Computed properties of Ta6Zn2GaAl3 (C2)

Ta6Zn2GaAl3 was built from Ta2ZnAl (Amm2) by replacing 33.3% of the Zn by Ga in an ordered pattern.

Method
We optimised the atoms and lattice with plane-wave r2SCAN, keeping the symmetry. For comparison we relaxed it with the hybrid HSE06, PBEsol and the machine-learned potential SevenNet-0.

Computing times, on virtual CPUs of a shared Intel Xeon server
Method | k-points | One run
r2SCAN | 8×5×5 | 2.8 min on 2 CPUs
PBEsol | 8×5×5 | 3.2 min on 1 CPU
r2SCAN (second run) | 8×5×5 | 3.3 min on 1 CPU
HISS | 8×5×5 | 3 min on 8 CPUs
HSE06 | 8×5×5 | 3 min on 8 CPUs
SevenNet-0 | n/a | under 1 s on 1 CPU
One run is the wall time to compute the 12-atom cell from scratch, at fixed geometry with those k-points, plus any analysis of its bands, orbitals and charges, which differs between methods.

HSE06 tends to make a metal's bands too wide and its moments too large, so a GGA is often nearer to measurement. The density of states is a broadened average over interpolated bands, and can be 20% or more from the value at the Fermi level itself.

Structure
The crystal is monoclinic (C2). Its primitive cell in extended XYZ format, in Å:
12
Lattice="-4.1716 2.9644 0 -4.1707 -1.481 5.2578 4.1707 1.481 5.2578" pbc="T T T"
Al -2.108 0 6.383
Al -2.086 1.482 1.134
Al -2.064 2.964 6.383
Ga 0 0 7.807
Zn -0.003 1.448 2.539
Zn -4.168 1.516 2.539
Ta 0 0 0.012
Ta 0.006 1.471 5.281
Ta -4.178 1.493 5.281
Ta -2.089 0.005 3.642
Ta -2.086 1.482 8.892
Ta -2.082 2.959 3.642

Properties
Method | Formation energy (eV/atom) | Volume per atom (Å³) | Bulk modulus (GPa) | Density of states within 0.4 eV of E_F (states/eV per atom)
r2SCAN | −0.197 | 16.25 | n/a | 0.37
HSE06 | −0.216 | 16.33 | n/a | 0.29
PBEsol | −0.156 | 16.05 | n/a | 0.42
SevenNet-0 | −0.170 | 16.52 | 148 | n/a

It has no band gap in r2SCAN, and the states at the Fermi level are mainly Ta d. It has none in HISS or HSE06 either.

Stability
At 0 K, r2SCAN finds no imaginary vibration at the zone centre. Its r2SCAN energy of mixing from Ta2ZnAl and Ta2GaAl in the Amm2 structure is −12 meV/atom.